Relaxed structures: CuZnAs

Biaxial strain was applied to CuZnAs in the (11-20) plane. Positive strain is tensile. Indices refer to the conventional cell of the ordered crystal (P63mc). The atoms and the rest of the lattice relaxed, so that the only stress is the imposed one.

CuZnAs (P63mc), relaxed in HSE12s (our DFT code):
{"group": "P6_3mc", "cell": {"a": 4.197, "c": 7.173}, "sites": [["As", "2b", "1/3", "2/3", 0.4642], ["Cu", "2a", 0, 0, 0.4919], ["Zn", "2b", "1/3", "2/3", 0.1221]]}

CuZnAs (P63mc), relaxed in HSE06 (our DFT code):
{"group": "P6_3mc", "cell": {"a": 4.185, "c": 7.181}, "sites": [["As", "2b", "1/3", "2/3", 0.4625], ["Cu", "2a", 0, 0, 0.4943], ["Zn", "2b", "1/3", "2/3", 0.1214]]}

CuZnAs (P63mc), relaxed in LDA (CP2K):
{"group": "P6_3mc", "cell": {"a": 4.102, "c": 7.059}, "sites": [["As", "2b", "1/3", "2/3", 0.457], ["Cu", "2a", 0, 0, 0.0043], ["Zn", "2b", "1/3", "2/3", 0.1171]]}

CuZnAs (P63mc), +0.8% biaxial strain in the (11-20) plane, relaxed in r2SCAN (our DFT code):
{"group": "Cmc2_1", "cell": {"a": 4.117, "b": 7.236, "c": 7.209}, "sites": [["As", "4a", 0, 0.3348, 0.0416], ["Cu", "4a", 0, 0.0035, 0], ["Zn", "4a", 0, 0.3291, 0.3801]]}

CuZnAs (P63mc), +0.8% biaxial strain in the (11-20) plane, relaxed in PBEsol (our DFT code):
{"group": "Cmc2_1", "cell": {"a": 4.093, "b": 7.198, "c": 7.174}, "sites": [["As", "4a", 0, 0.3357, 0.0422], ["Cu", "4a", 0, 0.0046, 0.9991], ["Zn", "4a", 0, 0.328, 0.3804]]}

CuZnAs (P63mc), +0.8% biaxial strain in the (11-20) plane, relaxed in HSE12s (our DFT code):
{"group": "Cmc2_1", "cell": {"a": 4.173, "b": 7.328, "c": 7.226}, "sites": [["As", "4a", 0, 0.3348, 0.0364], ["Cu", "4a", 0, 0.0032, 0.0079], ["Zn", "4a", 0, 0.3292, 0.3774]]}

CuZnAs (P63mc), +0.8% biaxial strain in the (11-20) plane, relaxed in HSE06 (our DFT code):
{"group": "Cmc2_1", "cell": {"a": 4.161, "b": 7.307, "c": 7.237}, "sites": [["As", "4a", 0, 0.3346, 0.0382], ["Cu", "4a", 0, 0.0031, 0.0055], ["Zn", "4a", 0, 0.3293, 0.378]]}

CuZnAs (P63mc), +0.8% biaxial strain in the (11-20) plane, relaxed in LDA (CP2K):
{"group": "Cmc2_1", "cell": {"a": 4.072, "b": 7.161, "c": 7.115}, "sites": [["As", "4a", 0, 0.3358, 0.0436], ["Cu", "4a", 0, 0.0046, 0.996], ["Zn", "4a", 0, 0.3279, 0.3821]]}

CuZnAs (P63mc), +1.6% biaxial strain in the (11-20) plane, relaxed in r2SCAN (our DFT code):
{"group": "Cmc2_1", "cell": {"a": 4.091, "b": 7.293, "c": 7.266}, "sites": [["As", "4a", 0, 0.336, 0.0423], ["Cu", "4a", 0, 0.0067, 0.0001], ["Zn", "4a", 0, 0.3249, 0.3793]]}

CuZnAs (P63mc), +1.6% biaxial strain in the (11-20) plane, relaxed in PBEsol (our DFT code):
{"group": "Cmc2_1", "cell": {"a": 4.064, "b": 7.256, "c": 7.23}, "sites": [["As", "4a", 0, 0.338, 0.0429], ["Cu", "4a", 0, 0.0092, 0.9993], ["Zn", "4a", 0, 0.3224, 0.3795]]}

CuZnAs (P63mc), +1.6% biaxial strain in the (11-20) plane, relaxed in HSE12s (our DFT code):
{"group": "Cmc2_1", "cell": {"a": 4.149, "b": 7.386, "c": 7.283}, "sites": [["As", "4a", 0, 0.3357, 0.0372], ["Cu", "4a", 0, 0.0061, 0.0078], ["Zn", "4a", 0, 0.325, 0.3767]]}

CuZnAs (P63mc), +1.6% biaxial strain in the (11-20) plane, relaxed in HSE06 (our DFT code):
{"group": "Cmc2_1", "cell": {"a": 4.136, "b": 7.365, "c": 7.295}, "sites": [["As", "4a", 0, 0.3359, 0.0389], ["Cu", "4a", 0, 0.0064, 0.0055], ["Zn", "4a", 0, 0.3247, 0.3773]]}

CuZnAs (P63mc), +1.6% biaxial strain in the (11-20) plane, relaxed in LDA (CP2K):
{"group": "Cmc2_1", "cell": {"a": 4.043, "b": 7.218, "c": 7.171}, "sites": [["As", "4a", 0, 0.3378, 0.0443], ["Cu", "4a", 0, 0.0088, 0.9962], ["Zn", "4a", 0, 0.3227, 0.3811]]}

CuZnAs (P63mc), +2.4% biaxial strain in the (11-20) plane, relaxed in r2SCAN (our DFT code):
{"group": "Cmc2_1", "cell": {"a": 4.065, "b": 7.351, "c": 7.324}, "sites": [["As", "4a", 0, 0.3367, 0.043], ["Cu", "4a", 0, 0.0095, 0.0003], ["Zn", "4a", 0, 0.3208, 0.3785]]}

CuZnAs (P63mc), +2.4% biaxial strain in the (11-20) plane, relaxed in PBEsol (our DFT code):
{"group": "Cmc2_1", "cell": {"a": 4.036, "b": 7.313, "c": 7.287}, "sites": [["As", "4a", 0, 0.3393, 0.0437], ["Cu", "4a", 0, 0.0126, 0.9995], ["Zn", "4a", 0, 0.3177, 0.3785]]}

CuZnAs (P63mc), +2.4% biaxial strain in the (11-20) plane, relaxed in HSE12s (our DFT code):
{"group": "Cmc2_1", "cell": {"a": 4.125, "b": 7.444, "c": 7.341}, "sites": [["As", "4a", 0, 0.3364, 0.0379], ["Cu", "4a", 0, 0.0089, 0.0078], ["Zn", "4a", 0, 0.3205, 0.376]]}

CuZnAs (P63mc), +2.4% biaxial strain in the (11-20) plane, relaxed in HSE06 (our DFT code):
{"group": "Cmc2_1", "cell": {"a": 4.111, "b": 7.423, "c": 7.352}, "sites": [["As", "4a", 0, 0.3366, 0.0396], ["Cu", "4a", 0, 0.0091, 0.0056], ["Zn", "4a", 0, 0.3204, 0.3765]]}

CuZnAs (P63mc), +2.4% biaxial strain in the (11-20) plane, relaxed in LDA (CP2K):
{"group": "Cmc2_1", "cell": {"a": 4.015, "b": 7.275, "c": 7.228}, "sites": [["As", "4a", 0, 0.3384, 0.045], ["Cu", "4a", 0, 0.0114, 0.9965], ["Zn", "4a", 0, 0.3191, 0.3802]]}

CuZnAs (P63mc), +2.4% biaxial strain in the (11-20) plane, other dimensions held, relaxed in r2SCAN (our DFT code):
{"group": "Cmc2_1", "cell": {"a": 4.145, "b": 7.351, "c": 7.324}, "sites": [["As", "4a", 0, 0.335, 0.0424], ["Cu", "4a", 0, 0.0051, 0.9992], ["Zn", "4a", 0, 0.3266, 0.3801]]}

CuZnAs (P63mc), +2.4% biaxial strain in the (11-20) plane, other dimensions held, relaxed in PBEsol (our DFT code):
{"group": "Cmc2_1", "cell": {"a": 4.123, "b": 7.313, "c": 7.287}, "sites": [["As", "4a", 0, 0.3359, 0.0432], ["Cu", "4a", 0, 0.0063, 0.9981], ["Zn", "4a", 0, 0.3256, 0.3804]]}

CuZnAs (P63mc), +2.4% biaxial strain in the (11-20) plane, other dimensions held, relaxed in HSE12s (our DFT code):
{"group": "Cmc2_1", "cell": {"a": 4.197, "b": 7.444, "c": 7.341}, "sites": [["As", "4a", 0, 0.335, 0.0377], ["Cu", "4a", 0, 0.0051, 0.0068], ["Zn", "4a", 0, 0.3259, 0.3772]]}

CuZnAs (P63mc), +2.4% biaxial strain in the (11-20) plane, other dimensions held, relaxed in HSE06 (our DFT code):
{"group": "Cmc2_1", "cell": {"a": 4.185, "b": 7.423, "c": 7.352}, "sites": [["As", "4a", 0, 0.3349, 0.0393], ["Cu", "4a", 0, 0.005, 0.0045], ["Zn", "4a", 0, 0.3261, 0.3778]]}

CuZnAs (P63mc), +2.4% biaxial strain in the (11-20) plane, other dimensions held, relaxed in LDA (CP2K):
{"group": "Cmc2_1", "cell": {"a": 4.102, "b": 7.275, "c": 7.228}, "sites": [["As", "4a", 0, 0.3355, 0.0445], ["Cu", "4a", 0, 0.0056, 0.9951], ["Zn", "4a", 0, 0.3263, 0.3821]]}
